Crystal record: LiBiCl6 (P312)

This crystal was modelled from NaBiF6 (P312) by replacing Na by Li, then replacing F by Cl.

Method
Our DFT code relaxed the cell in r2SCAN, with our DFT code's soft PAW datasets, plane waves to 500 eV, Gaussian smearing of 0.1 eV. A copy was also relaxed with the hybrid HSE06 (our DFT code) and PBEsol (our DFT code).

Computing times, on virtual CPUs of a shared Intel Xeon server
Method | k-points | One run
r2SCAN (our DFT code) | 5×5×4 | 61 s on 1 CPU
PBEsol (our DFT code) | 5×5×4 | 29 s on 1 CPU
MS2 (GPAW) | 5×5×4 | not given
HISS+SOC (our DFT code) | 5×5×4 | 3.6 min on 12 CPUs
HSE06 (our DFT code) | 5×5×4 | 2 min on 2 CPUs
One run is the wall time to compute the 8-atom cell from scratch, at fixed geometry with those k-points, plus any analysis of its bands, orbitals and charges, which differs between methods.

A machine-learned potential finds that this structure, once disturbed, distorts and gains at least 39 meV per atom. Spin-orbit coupling is left out of the properties listed below, though the crystal holds Bi.

Structure
The crystal is trigonal (P312). Its primitive cell in extended XYZ format, in Å:
8
Lattice="6.2755 0 0 -3.1377 5.4347 0 0 0 5.9258" pbc="T T T"
Cl -1.069 1.867 1.525
Cl 2.056 3.576 1.525
Cl -0.987 5.427 1.525
Cl 0.987 5.427 4.401
Cl 1.069 1.867 4.401
Cl -2.056 3.576 4.401
Li 0 0 0
Bi 0 3.623 2.963

Properties
Band gap (eV): r2SCAN gives 0.72, HSE06 gives 1.76, PBEsol gives 0.37
Formation energy (eV/atom): r2SCAN gives −0.973, HSE06 gives −0.821, PBEsol gives −0.847
Volume per atom (Å³): r2SCAN gives 25.26, HSE06 gives 26.28, PBEsol gives 24.41
Bulk modulus (GPa): HSE06 gives 13, PBEsol gives 16
Harmonic-mean electron mass (m_e): HSE06 gives 0.614

In r2SCAN the gap is nearly direct; the valence edge is mainly Cl p; the conduction edge is mainly Cl p and Bi s. The hybrid HISS+SOC in our DFT code disagrees on the band gap, giving 2.44 eV. Local-orbital LDA in the program SIESTA disagrees on the volume per atom, giving 22.18 Å³.

Stability
At 0 K, r2SCAN finds no imaginary vibration at the zone centre, though the hybrid HISS+SOC in our DFT code finds it unstable, with imaginary vibration at the zone centre (down to 27i cm⁻¹).